HfZrTiO6 (I4mm)

The starting structure is that of ZrO2 (Fm-3m), with 1/3 of the Zr replaced by Ti and 1/3 of the Zr replaced by Hf in one ordered arrangement.

VASP relaxed the cell in r2SCAN, with PBE PAW potentials (O, Ti_sv, Zr_sv, Hf_pv), a 520 eV cutoff, Gaussian smearing of 0.1 eV. That geometry also served for the hybrid HSE06 (VASP). A copy was also relaxed with PBEsol (VASP).

Computing times, on virtual CPUs of a shared Intel Xeon server
Method | k-points | One run
r2SCAN (VASP) | 9×9×9 | 4.9 min on 1 CPU
PBEsol (VASP) | 9×9×9 | 3 min on 1 CPU
MS-B86bl (VASP) | 9×9×9 | 6.5 min on 2 CPUs
r2SCAN+rVV10 (VASP) | 9×9×9 | 4.5 min on 2 CPUs
sX-LDA (VASP) | 5×5×5 | 26 min on 16 CPUs
HSE06 (VASP) | 5×5×5 | 18 min on 16 CPUs
RPA@r2SCAN (VASP) | n/a | 55 min on 16 CPUs
HSE06+BSE (VASP) | 7×7×7 | 19 min on 16 CPUs
One run is the wall time to compute the 9-atom cell from scratch, at fixed geometry with those k-points, plus any analysis of its bands, orbitals and charges, which differs between methods. The time of a method with +BSE in its name includes its semilocal bands and screening, but not the run whose gap it borrows. The RPA's time for a cell covers about twenty starts of its program, on the primitive cell and several k-meshes, which count as one run.

A machine-learned potential finds that this structure, once disturbed, distorts and gains at least 144 meV per atom.

Property | Method and value
Band gap (eV) | r2SCAN gives 1.83, HSE06 gives 2.89, PBEsol gives 1.45
Formation energy (eV/atom) | r2SCAN gives −3.530, PBEsol gives −3.320
Volume per atom (Å³) | r2SCAN gives 10.32, PBEsol gives 10.20

In r2SCAN the valence edge is mainly O p; the conduction edge is mainly Ti d. Excitons were added by the Bethe-Salpeter equation (HSE06+BSE, in VASP), on r2SCAN bands moved rigidly to the gap of HSE06. The equation's k-mesh and limited bands can put its refractive index 5% off, or 10% near the absorption edge. HSE06's gap is often 1 to 3 eV too narrow in a wide-gap crystal, and about 1 eV in a thin film, which puts the excitons too low by as much, and an index up to 15% too high. In HSE06+BSE, the mean refractive index at 589 nm is 2.54.

At 0 K, the machine-learned potential MACE-MPA-0 finds it unstable, with imaginary vibration at the zone centre (down to 155i cm⁻¹). The RPA's numerical error is about 5 meV per atom in a crystal with a clear gap and 15 in one without, or at times three times that, so it doesn't resolve smaller differences. In RPA@r2SCAN (VASP), at the r2SCAN geometry, this crystal's formation energy from the elements is −3.393 eV/atom.

The crystal is tetragonal (I4mm). Its primitive cell in POSCAR format:
HfZrTiO6
1.0
0 -3.5236 0
-3.5236 0 0
1.7618 -1.7618 -7.4779
O Ti Zr Hf
6 1 1 1
Direct
0.9126 0.5874 0.1748
0.7529 0.7471 0.4942
0.2529 0.2471 0.4942
0.0845 0.4155 0.8311
0.5845 0.9155 0.8311
0.4126 0.0874 0.1748
0.3329 0.6671 0.3342
0.9983 0.0017 0.0034
0.6688 0.3312 0.6623

Hf has 8 O at 2.16 to 2.17 Å; Zr has 8 O at 2.18 Å; Ti has 8 O at 2.13 Å.